Relaxed structures: Fe

In strained Fe, one Fe atom in 32 was replaced by Co or Ru. All runs used one cell of 32 atoms, in which the atoms and the lattice normal to the strained plane relaxed.

Fe (Fmmm), under -1.2% of biaxial strain in the (110) plane, spin-polarized, relaxed in PBE (VASP):
{"group": "Fmmm", "cell": {"a": 3.38, "b": 3.462, "c": 3.636}, "sites": [["Fe", "4a", 0, 0, 0]]}

Ru substituting for Fe in Fe (Fmmm), under -1.2% of biaxial strain in the (110) plane, 1 in 32, spin-polarized, relaxed in PBE (VASP):
{"group": "Fmmm", "cell": {"a": 7.272, "b": 13.518, "c": 13.997}, "sites": [["Fe", "4b", 0, 0, 0.5], ["Fe", "8c", 0, 0.25, 0.25], ["Fe", "8h", 0, 0.2493, 0], ["Fe", "8i", 0, 0, 0.2499], ["Fe", "16j", 0.25, 0.25, 0.1253], ["Fe", "16k", 0.25, 0.1247, 0.25], ["Fe", "16m", 0, 0.1255, 0.3748], ["Fe", "16m", 0, 0.1275, 0.1276], ["Fe", "16n", 0.2477, 0, 0.3737], ["Fe", "16o", 0.2468, 0.1264, 0.5], ["Ru", "4a", 0, 0, 0]]}
